Relaxed structures: TiMoCoAl5

In TiMoCoAl5, one Mo atom in 4 was replaced by Sc or V. All runs used one cell of 32 atoms, in which the atoms and the lattice relaxed.

Sc substituting for Mo in TiMoCoAl5 (P4/mmm), 1 in 4, spin-polarized, relaxed in PBE (VASP) (doubtful):
{"group": "I4/mmm", "cell": {"a": 7.621, "c": 16.788}, "sites": [["Al", "8h", 0.2429, 0.2429, 0.5], ["Al", "16n", 0, 0.2434, 0.3703], ["Al", "16n", 0, 0.2701, 0.1301], ["Co", "4d", 0, 0.5, 0.25], ["Co", "4e", 0, 0, 0.206], ["Mo", "2b", 0, 0, 0.5], ["Mo", "4c", 0, 0.5, 0], ["Sc", "2a", 0, 0, 0], ["Ti", "8f", 0.25, 0.25, 0.25]]}

V substituting for Mo in TiMoCoAl5 (P4/mmm), 1 in 4, relaxed in PBE (VASP):
{"group": "I4/mmm", "cell": {"a": 7.489, "c": 16.754}, "sites": [["Al", "8h", 0.248, 0.248, 0], ["Al", "16n", 0, 0.249, 0.128], ["Al", "16n", 0, 0.2499, 0.371], ["Co", "4d", 0, 0.5, 0.25], ["Co", "4e", 0, 0, 0.2489], ["Mo", "2b", 0, 0, 0.5], ["Mo", "4c", 0, 0.5, 0], ["Ti", "8f", 0.25, 0.25, 0.25], ["V", "2a", 0, 0, 0]]}
